Relaxed structures: CoPtGeSi

Films of CoPtGeSi with (001) faces were cut to different thicknesses. Each has the bulk's composition, and bare surfaces. Indices refer to the conventional cell of the ordered crystal (P21). The in-plane lattice was held at the bulk's, and all atoms relaxed.

CoPtGeSi (P21), relaxed in PBEsol (GPAW):
{"group": "P2_1", "cell": {"a": 4.484, "b": 4.441, "c": 5.504, "beta": 94.61}, "sites": [["Co", "2a", 0.1111, 0.1349, 0.1303], ["Ge", "2a", 0.391, 0.8455, 0.8456], ["Pt", "2a", 0.3561, 0.3673, 0.6077], ["Si", "2a", 0.1055, 0.6522, 0.2793]]}

The (001) surface of CoPtGeSi (P21), 5.5 Å film, relaxed in PBEsol (GPAW):
8
Lattice="4.441 0 0 0 4.4842 0 0 0 17.3216" pbc="T T F"
Pt 2.907 1.337 6.918
Si 3.737 3.577 7.107
Ge 0.705 1.301 7.775
Co 1.533 3.556 7.984
Co 3.753 4.478 9.338
Ge 2.926 2.25 9.547
Si 1.517 4.458 10.215
Pt 0.686 2.214 10.404

The (001) surface of CoPtGeSi (P21), 11.0 Å film, relaxed in PBEsol (GPAW):
16
Lattice="4.441 0 0 0 4.4842 0 0 0 22.8284" pbc="T T F"
Pt 2.892 1.307 6.883
Si 3.71 3.549 7.132
Ge 0.686 1.195 7.784
Co 1.536 3.453 8.109
Ge 2.947 2.143 9.499
Co 3.827 4.415 9.492
Si 1.554 4.352 10.268
Pt 0.613 2.205 10.776
Pt 2.833 0.878 12.052
Si 3.775 3.216 12.561
Ge 0.726 0.94 13.329
Co 1.606 3.153 13.337
Co 3.757 4.114 14.719
Ge 2.906 1.889 15.045
Si 1.49 4.019 15.697
Pt 0.671 1.777 15.946

The (001) surface of CoPtGeSi (P21), 16.5 Å film, relaxed in PBEsol (GPAW):
24
Lattice="4.441 0 0 0 4.4842 0 0 0 28.3352" pbc="T T F"
Pt 2.889 1.371 6.888
Si 3.705 3.609 7.157
Ge 0.682 1.243 7.793
Co 1.53 3.505 8.111
Ge 2.937 2.177 9.517
Co 3.818 4.442 9.519
Si 1.541 4.377 10.269
Pt 0.606 2.239 10.819
Pt 2.83 0.871 12.06
Si 3.78 3.213 12.624
Ge 0.699 0.889 13.338
Co 1.629 3.109 13.448
Co 3.85 3.991 14.887
Ge 2.92 1.728 14.997
Si 1.56 3.888 15.711
Pt 0.609 1.746 16.276
Pt 2.826 0.378 17.517
Si 3.761 2.724 18.066
Ge 0.717 0.439 18.819
Co 1.597 2.659 18.817
Co 3.75 3.595 20.224
Ge 2.902 1.373 20.543
Si 1.485 3.491 21.178
Pt 0.669 1.246 21.447
